Relaxed structures: SnGe5

In SnGe5, one Ge atom in 20 (site 5 of 5) was replaced by In or Sb. All runs used one cell of 24 atoms, in which the atoms and the lattice relaxed.

SnGe5 (P21), relaxed in PBEsol (our DFT code):
{"group": "P2_1", "cell": {"a": 6.022, "b": 6.083, "c": 7.141, "beta": 90.15}, "sites": [["Ge", "2a", 0.0798, 0.1291, 0.87], ["Ge", "2a", 0.1207, 0.824, 0.6324], ["Ge", "2a", 0.1542, 0.4108, 0.6229], ["Ge", "2a", 0.3294, 0.6089, 0.1327], ["Ge", "2a", 0.4349, 0.8506, 0.3998], ["Sn", "2a", 0.382, 0.1765, 0.1481]]}

SnGe5 (P21), relaxed in HSE06 (our DFT code):
{"group": "P2_1", "cell": {"a": 6.034, "b": 6.105, "c": 7.282, "beta": 90.16}, "sites": [["Ge", "2a", 0.0814, 0.1274, 0.8578], ["Ge", "2a", 0.124, 0.827, 0.6204], ["Ge", "2a", 0.1595, 0.4141, 0.6214], ["Ge", "2a", 0.3261, 0.6012, 0.1352], ["Ge", "2a", 0.4295, 0.8576, 0.386], ["Sn", "2a", 0.3794, 0.1726, 0.1323]]}

SnGe5 (P21), relaxed in LDA (CP2K):
{"group": "P2_1", "cell": {"a": 5.955, "b": 6.023, "c": 7.08, "beta": 90.15}, "sites": [["Ge", "2a", 0.0785, 0.1283, 0.8656], ["Ge", "2a", 0.1228, 0.8241, 0.6284], ["Ge", "2a", 0.156, 0.4113, 0.6221], ["Ge", "2a", 0.3292, 0.6055, 0.1333], ["Ge", "2a", 0.4328, 0.8548, 0.3936], ["Sn", "2a", 0.3794, 0.176, 0.1413]]}

In substituting for Ge (site 5 of 5) in SnGe5 (P21), 1 in 20, relaxed in r2SCAN (our DFT code):
24
Lattice="6.1013 -6.0884 0.0126 6.1282 6.1154 0.0347 -6.0865 -0.0003 7.3405" pbc="T T T"
Sn 3.769 -4.086 0.978
Ge 0.438 -0.781 1.046
Ge 4.134 -0.612 1.048
Ge 10.203 -0.618 1.046
Sn 3.815 2.028 0.957
Ge 6.611 -0.724 1.127
Ge 0.606 1.095 2.693
Ge 0.999 -2.498 2.799
Ge 7.087 -2.505 2.807
Ge 3.508 -2.168 2.879
Ge 6.962 1.084 2.878
Ge 3.505 3.909 2.873
In 2.698 0.882 4.272
Ge -0.736 -1.987 4.547
Ge 2.657 -5.229 4.579
Ge 5.402 -1.982 4.583
Ge -0.957 0.55 4.573
Ge 5.273 0.532 4.604
Ge -0.486 -3.828 6.3
Ge -0.44 2.289 6.308
Ge 1.975 -3.677 6.397
Sn -3.781 -1.063 6.449
Ge 2.022 2.417 6.39
Sn 2.296 -1.025 6.464

In substituting for Ge (site 5 of 5) in SnGe5 (P21), 1 in 20, relaxed in PBEsol (our DFT code):
24
Lattice="6.0491 -6.0411 0.0275 6.1123 6.1043 0.0193 -6.052 -0.0363 7.158" pbc="T T T"
Ge 0.423 -0.819 0.904
Ge 6.561 -0.725 0.998
Ge 4.08 -0.645 1.021
Ge 10.11 -0.645 0.981
Sn 3.774 2.017 1.037
Sn 3.7 -4.09 1.109
Ge 0.549 1.111 2.505
Ge 0.944 -2.483 2.717
Ge 7.014 -2.452 2.747
Ge 6.902 1.099 2.715
Ge 3.464 3.964 2.908
Ge 3.434 -2.103 2.953
In 2.735 0.911 3.997
Ge 2.663 -5.148 4.373
Ge -0.715 -1.981 4.544
Ge -0.9 0.544 4.471
Ge 5.3 0.554 4.549
Ge 5.383 -1.959 4.591
Sn 2.283 -1.036 6.134
Sn -3.725 -1.108 6.151
Ge 2.07 2.343 6.218
Ge -0.489 -3.822 6.294
Ge 1.975 -3.683 6.272
Ge -0.398 2.23 6.256

In substituting for Ge (site 5 of 5) in SnGe5 (P21), 1 in 20, relaxed in HSE06 (our DFT code):
24
Lattice="6.0934 -6.081 0.0029 6.1157 6.1033 0.0291 -6.0855 0.0045 7.3221" pbc="T T T"
Sn 3.778 -4.08 0.985
Ge 0.444 -0.795 1.025
Ge 4.133 -0.62 1.037
Ge 10.191 -0.631 1.018
Sn 3.788 2.021 0.96
Ge 6.611 -0.72 1.095
Ge 0.561 1.097 2.664
Ge 0.996 -2.496 2.792
Ge 7.071 -2.503 2.787
Ge 6.945 1.079 2.85
Ge 3.5 -2.158 2.885
Ge 3.492 3.903 2.872
In 2.688 0.92 4.236
Ge -0.734 -1.986 4.544
Ge 2.65 -5.214 4.55
Ge 5.397 -1.983 4.576
Ge -0.961 0.546 4.574
Ge 5.256 0.525 4.575
Ge -0.496 -3.828 6.288
Ge -0.45 2.283 6.315
Ge 1.961 -3.665 6.373
Sn -3.773 -1.054 6.42
Sn 2.288 -1.023 6.403
Ge 2.01 2.419 6.37

In substituting for Ge (site 5 of 5) in SnGe5 (P21), 1 in 20, relaxed in LDA (CP2K):
24
Lattice="5.9895 -5.9947 0.0221 6.046 6.0513 0.0258 -5.9885 -0.0258 7.0888" pbc="T T T"
Ge 0.412 -0.794 0.93
Sn 3.684 -4.056 1.038
Ge 6.492 -0.715 1.015
Ge 4.044 -0.626 1.002
Ge 10.008 -0.622 0.978
Sn 3.745 1.988 1.008
Ge 0.565 1.103 2.516
Ge 0.944 -2.463 2.693
Ge 6.949 -2.436 2.721
Ge 6.843 1.091 2.712
Ge 3.434 3.905 2.843
Ge 3.41 -2.11 2.868
In 2.695 0.881 4.024
Ge 2.632 -5.116 4.363
Ge -0.901 0.54 4.429
Ge -0.719 -1.961 4.469
Ge 5.313 -1.945 4.514
Ge 5.243 0.542 4.494
Sn -3.711 -1.074 6.132
Sn 2.251 -1.034 6.122
Ge -0.469 -3.788 6.191
Ge 1.961 -3.636 6.214
Ge -0.401 2.224 6.172
Ge 2.034 2.375 6.163

Sb substituting for Ge (site 5 of 5) in SnGe5 (P21), 1 in 20, relaxed in r2SCAN (our DFT code):
24
Lattice="6.1105 -6.2048 -0.008 6.1088 6.2031 0.0158 -6.1047 0.0148 7.2707" pbc="T T T"
Sn 3.894 -4.213 1.025
Ge 0.484 -0.822 1.007
Ge 10.234 -0.671 0.974
Ge 4.112 -0.641 0.969
Sn 3.81 2.001 0.963
Ge 6.582 -0.739 1.059
Ge 0.489 1.18 2.591
Ge 7.094 -2.514 2.737
Ge 0.992 -2.538 2.757
Ge 3.49 -2.202 2.803
Ge 6.894 1.123 2.767
Ge 3.494 3.953 2.803
Sb 2.631 0.913 4.385
Ge 2.633 -5.311 4.467
Ge -0.743 -1.997 4.49
Ge 5.374 -2.031 4.507
Ge -0.991 0.545 4.525
Ge 5.301 0.508 4.599
Ge -0.471 -3.839 6.234
Ge -0.496 2.316 6.231
Ge 1.995 -3.759 6.301
Sn -3.796 -1.078 6.293
Sn 2.294 -1.127 6.367
Ge 1.969 2.488 6.447

Sb substituting for Ge (site 5 of 5) in SnGe5 (P21), 1 in 20, relaxed in PBEsol (our DFT code):
24
Lattice="6.0836 -6.1709 -0.0027 6.0808 6.1682 0.0095 -6.0778 0.0087 7.1089" pbc="T T T"
Ge 0.485 -0.836 0.883
Ge 6.54 -0.76 0.932
Ge 4.063 -0.68 0.926
Ge 10.171 -0.698 0.932
Sn 3.825 -4.207 1.132
Sn 3.789 1.976 1.057
Ge 0.495 1.17 2.45
Ge 6.813 1.123 2.609
Ge 0.946 -2.517 2.685
Ge 7.033 -2.496 2.663
Ge 3.447 3.99 2.843
Ge 3.432 -2.144 2.852
Ge 2.654 -5.221 4.246
Sb 2.664 0.955 4.197
Ge -0.948 0.548 4.424
Ge -0.717 -1.979 4.492
Ge 5.369 -2.018 4.495
Ge 5.32 0.509 4.532
Sn -3.751 -1.091 6.01
Sn 2.302 -1.154 6.102
Ge -0.467 -3.83 6.216
Ge 2.009 -3.796 6.189
Ge -0.49 2.278 6.177
Ge 1.977 2.445 6.32

Sb substituting for Ge (site 5 of 5) in SnGe5 (P21), 1 in 20, relaxed in HSE06 (our DFT code):
24
Lattice="6.0855 -6.1871 0.0098 6.08 6.1817 0.0202 -6.0646 0.0087 7.2795" pbc="T T T"
Sn 3.831 -4.195 1.035
Ge 0.504 -0.819 1.009
Ge 10.199 -0.665 1.012
Ge 4.101 -0.639 0.979
Sn 3.776 1.999 0.983
Ge 6.572 -0.748 1.059
Ge 0.538 1.164 2.599
Ge 0.991 -2.528 2.775
Ge 7.066 -2.507 2.763
Ge 3.488 -2.194 2.827
Ge 6.867 1.116 2.757
Ge 3.486 3.946 2.831
Sb 2.625 0.895 4.411
Ge 2.623 -5.302 4.47
Ge -0.732 -1.998 4.527
Ge 5.355 -2.031 4.543
Ge -0.977 0.544 4.515
Ge 5.29 0.505 4.61
Ge -0.51 2.299 6.244
Ge -0.482 -3.837 6.27
Ge 1.988 -3.77 6.329
Sn -3.747 -1.078 6.294
Sn 2.327 -1.144 6.385
Ge 1.955 2.474 6.455

Sb substituting for Ge (site 5 of 5) in SnGe5 (P21), 1 in 20, relaxed in LDA (CP2K):
24
Lattice="6.022 -6.1099 -0.0007 6.0209 6.1088 0.012 -6.0143 0.0081 7.048" pbc="T T T"
Ge 0.47 -0.822 0.904
Ge 4.029 -0.656 0.927
Ge 10.069 -0.675 0.93
Ge 6.471 -0.745 0.96
Sn 3.759 1.958 1.005
Sn 3.802 -4.163 1.072
Ge 0.488 1.167 2.449
Ge 6.765 1.114 2.618
Ge 0.947 -2.492 2.667
Ge 6.973 -2.466 2.653
Ge 3.41 -2.148 2.791
Ge 3.425 3.927 2.781
Sb 2.629 0.911 4.192
Ge 2.62 -5.199 4.257
Ge -0.719 -1.957 4.426
Ge 5.306 -1.997 4.438
Ge -0.947 0.543 4.385
Ge 5.266 0.503 4.491
Sn -3.724 -1.079 6.014
Ge -0.453 -3.788 6.132
Ge 1.989 -3.736 6.133
Sn 2.266 -1.137 6.103
Ge -0.476 2.261 6.101
Ge 1.959 2.435 6.259
